Crystal record: Al5As2Sb3 (I-4m2)

The starting structure is that of AlSb (F-43m), with 2/5 of the Sb replaced by As in one ordered arrangement.

How was it computed?
The geometry is from PBEsol (VASP, 370 eV cutoff) under symmetry constraints. Single-point runs followed with the hybrid HSE06 (VASP) and mBJ (VASP). Values from the machine-learned potential SevenNet-l3i5 follow a separate relaxation.

Computing times, on virtual CPUs of a shared server
Method | k-points | One run
PBEsol (VASP) | 6×6×6 | 62 s on 1 CPU
mBJ (VASP) | 6×6×6 | 17 min on 1 CPU
HSE06 (VASP) | 3×3×3 | 4.9 min on 1 CPU
SevenNet-l3i5 | n/a | under 1 s on 1 CPU
One run is the wall time to compute the 10-atom cell from scratch, at fixed geometry with those k-points, plus any analysis of its bands, orbitals and charges, which differs between methods.

Where are the atoms?
The crystal is tetragonal (I-4m2). Its primitive cell in POSCAR format:
Al5As2Sb3
1.0
0 -4.2286 0
-4.2286 0 0
2.1143 -2.1143 -14.9049
Al As Sb
5 2 3
Direct
0.6062 0.3938 0.7875
0.197 0.803 0.6061
0.803 0.197 0.3939
0.3938 0.6062 0.2125
0 0 0
0.1516 0.3484 0.6969
0.3484 0.1516 0.3031
0.75 0.75 0.5
0.9469 0.5531 0.1062
0.5531 0.9469 0.8938

What is known of its stability?
At 0 K, PBEsol finds no imaginary vibration at the zone centre.

What does the calculation predict?
Property | Method and value
Band gap (eV) | PBEsol gives 0.72, HSE06 gives 1.50, mBJ gives 1.45
Formation energy (eV/atom) | PBEsol gives −0.208, SevenNet-l3i5 gives −0.276
Volume per atom (Å³) | PBEsol gives 26.65, SevenNet-l3i5 gives 27.82
Bulk modulus (GPa) | PBEsol gives 60, SevenNet-l3i5 gives 56
Harmonic-mean electron mass (m_e) | PBEsol gives 0.130, mBJ gives 0.224
Harmonic-mean hole mass (m_e) | PBEsol gives 0.18, mBJ gives 0.25
Shear modulus (GPa) | PBEsol gives 32, SevenNet-l3i5 gives 21

In PBEsol the gap is direct; the valence edge is mainly Sb p and As p; the conduction edge is mainly As s and Al s.